Computed properties of Al8As7P (P3m1)

Al8As7P was derived from InAs (P63mc) by replacing In by Al, then replacing 12.5% of the As by P in an ordered pattern.

How was it computed?
VASP relaxed the cell in PBEsol, with PBE PAW potentials (Al, P, As), a 370 eV cutoff, Gaussian smearing of 0.02 eV. That geometry also served for the hybrid HSE06@PBE (GPAW). A copy was also relaxed with the machine-learned potential SevenNet-l3i5.

Computing times, on virtual CPUs of a shared server
Method | k-points | One run
PBEsol (VASP) | 4×4×4 | not given
HSE06@PBE (GPAW) | 2×2×2 | 58 s on 2 CPUs
SevenNet-l3i5 | n/a | under 1 s on 1 CPU
One run is the wall time to compute the 16-atom cell from scratch, at fixed geometry with those k-points, plus any analysis of its bands, orbitals and charges, which differs between methods.

The formation energy's elemental references include orthorhombic P.

Where are the atoms?
data_Al8As7P
_symmetry_space_group_name_H-M 'P3m1'
_symmetry_Int_Tables_number 156
_cell_length_a 7.979
_cell_length_b 7.979
_cell_length_c 6.554
_cell_angle_alpha 90
_cell_angle_beta 90
_cell_angle_gamma 120
loop_
_atom_site_label
_atom_site_fract_x
_atom_site_fract_y
_atom_site_fract_z
P1 0 0 0.877
As1 0.5006 0.0012 0.8748
As2 0.3305 0.1652 0.3752
As3 0.3333 0.6667 0.3734
Al1 0 0 0.5123
Al2 0.5001 0.0002 0.4991
Al3 0.3261 0.163 0.9987
Al4 0.3333 0.6667 0.998

What does the calculation predict?
Property | Method and value
Band gap (eV) | PBEsol gives 1.60, HSE06@PBE gives 2.38
Formation energy (eV/atom) | PBEsol gives −0.446, SevenNet-l3i5 gives −0.514
Volume per atom (Å³) | PBEsol gives 22.59, SevenNet-l3i5 gives 23.12
Bulk modulus (GPa) | SevenNet-l3i5 gives 68

In PBEsol the gap is nearly direct in this ordered cell; the valence edge is mainly As p; the conduction edge is mainly Al s and As s.

What is known of its stability?
At 0 K, SevenNet-l3i5 finds no imaginary vibration in a supercell of 32 atoms.